Relaxed structures: Mn2CoZnC

In Mn2CoZnC, every Co atom was replaced by Fe, Ni or Ru. Each began in the structure of Mn2CoZnC, and the atoms and the lattice relaxed within its symmetry.

Mn2CoZnC (P4/mmm), spin-polarized, relaxed in LDA (GPAW) (doubtful):
{"group": "P4/mmm", "cell": {"a": 3.721, "c": 3.684}, "sites": [["C", "1b", 0, 0, 0.5], ["Co", "1a", 0, 0, 0], ["Mn", "2e", 0, 0.5, 0.5], ["Zn", "1c", 0.5, 0.5, 0]]}

Mn2CoZnC (P4/mmm), spin-polarized, relaxed in vdW-DF2 (VASP):
{"group": "P4/mmm", "cell": {"a": 3.93, "c": 3.848}, "sites": [["C", "1b", 0, 0, 0.5], ["Co", "1a", 0, 0, 0], ["Mn", "2e", 0, 0.5, 0.5], ["Zn", "1c", 0.5, 0.5, 0]]}

Mn2CoZnC (P4/mmm), spin-polarized, relaxed in SCAN (VASP) (doubtful):
{"group": "P4/mmm", "cell": {"a": 3.945, "c": 3.725}, "sites": [["C", "1b", 0, 0, 0.5], ["Co", "1a", 0, 0, 0], ["Mn", "2e", 0, 0.5, 0.5], ["Zn", "1c", 0.5, 0.5, 0]]}

Mn2FeZnC (P4/mmm), spin-polarized, relaxed in PBEsol (VASP) (doubtful):
{"group": "P4/mmm", "cell": {"a": 3.818, "c": 3.716}, "sites": [["C", "1b", 0, 0, 0.5], ["Fe", "1a", 0, 0, 0], ["Mn", "2e", 0, 0.5, 0.5], ["Zn", "1c", 0.5, 0.5, 0]]}

Mn2FeZnC (P4/mmm), spin-polarized, relaxed in vdW-DF2 (VASP):
{"group": "P4/mmm", "cell": {"a": 3.957, "c": 3.839}, "sites": [["C", "1b", 0, 0, 0.5], ["Fe", "1a", 0, 0, 0], ["Mn", "2e", 0, 0.5, 0.5], ["Zn", "1c", 0.5, 0.5, 0]]}

Mn2FeZnC (P4/mmm), spin-polarized, relaxed in SCAN (VASP) (doubtful):
{"group": "P4/mmm", "cell": {"a": 3.98, "c": 3.718}, "sites": [["C", "1b", 0, 0, 0.5], ["Fe", "1a", 0, 0, 0], ["Mn", "2e", 0, 0.5, 0.5], ["Zn", "1c", 0.5, 0.5, 0]]}

Mn2NiZnC (P4/mmm), spin-polarized, relaxed in vdW-DF2 (VASP):
{"group": "P4/mmm", "cell": {"a": 3.907, "c": 3.926}, "sites": [["C", "1b", 0, 0, 0.5], ["Mn", "2e", 0, 0.5, 0.5], ["Ni", "1a", 0, 0, 0], ["Zn", "1c", 0.5, 0.5, 0]]}

Mn2NiZnC (P4/mmm), spin-polarized, relaxed in SCAN (VASP) (doubtful):
{"group": "P4/mmm", "cell": {"a": 3.944, "c": 3.752}, "sites": [["C", "1b", 0, 0, 0.5], ["Mn", "2e", 0, 0.5, 0.5], ["Ni", "1a", 0, 0, 0], ["Zn", "1c", 0.5, 0.5, 0]]}

Mn2RuZnC (P4/mmm), spin-polarized, not the ground state, relaxed in LDA (GPAW):
{"group": "P4/mmm", "cell": {"a": 3.747, "c": 3.937}, "sites": [["C", "1b", 0, 0, 0.5], ["Mn", "2e", 0, 0.5, 0.5], ["Ru", "1a", 0, 0, 0], ["Zn", "1c", 0.5, 0.5, 0]]}

Mn2RuZnC (P4/mmm), spin-polarized, not the ground state, relaxed in vdW-DF2 (VASP) (doubtful):
{"group": "P4/mmm", "cell": {"a": 4.009, "c": 4.101}, "sites": [["C", "1b", 0, 0, 0.5], ["Mn", "2e", 0, 0.5, 0.5], ["Ru", "1a", 0, 0, 0], ["Zn", "1c", 0.5, 0.5, 0]]}

Mn2RuZnC (P4/mmm), spin-polarized, not the ground state, relaxed in SCAN (VASP) (doubtful):
{"group": "P4/mmm", "cell": {"a": 3.954, "c": 3.946}, "sites": [["C", "1b", 0, 0, 0.5], ["Mn", "2e", 0, 0.5, 0.5], ["Ru", "1a", 0, 0, 0], ["Zn", "1c", 0.5, 0.5, 0]]}

Mn2RuZnC (P4/mmm), held on the lattice of Mn2CoZnC, spin-polarized, relaxed in PBEsol (VASP):
{"group": "P4/mmm", "cell": {"a": 3.8, "c": 3.706}, "sites": [["C", "1b", 0, 0, 0.5], ["Mn", "2e", 0, 0.5, 0.5], ["Ru", "1a", 0, 0, 0], ["Zn", "1c", 0.5, 0.5, 0]]}

Mn2RuZnC (P4/mmm), held on the lattice of Mn2CoZnC, spin-polarized, relaxed in vdW-DF2 (VASP) (doubtful):
{"group": "P4/mmm", "cell": {"a": 3.931, "c": 3.848}, "sites": [["C", "1b", 0, 0, 0.5], ["Mn", "2e", 0, 0.5, 0.5], ["Ru", "1a", 0, 0, 0], ["Zn", "1c", 0.5, 0.5, 0]]}

Mn2RuZnC (P4/mmm), held on the lattice of Mn2CoZnC, spin-polarized, relaxed in SCAN (VASP) (doubtful):
{"group": "P4/mmm", "cell": {"a": 3.945, "c": 3.725}, "sites": [["C", "1b", 0, 0, 0.5], ["Mn", "2e", 0, 0.5, 0.5], ["Ru", "1a", 0, 0, 0], ["Zn", "1c", 0.5, 0.5, 0]]}
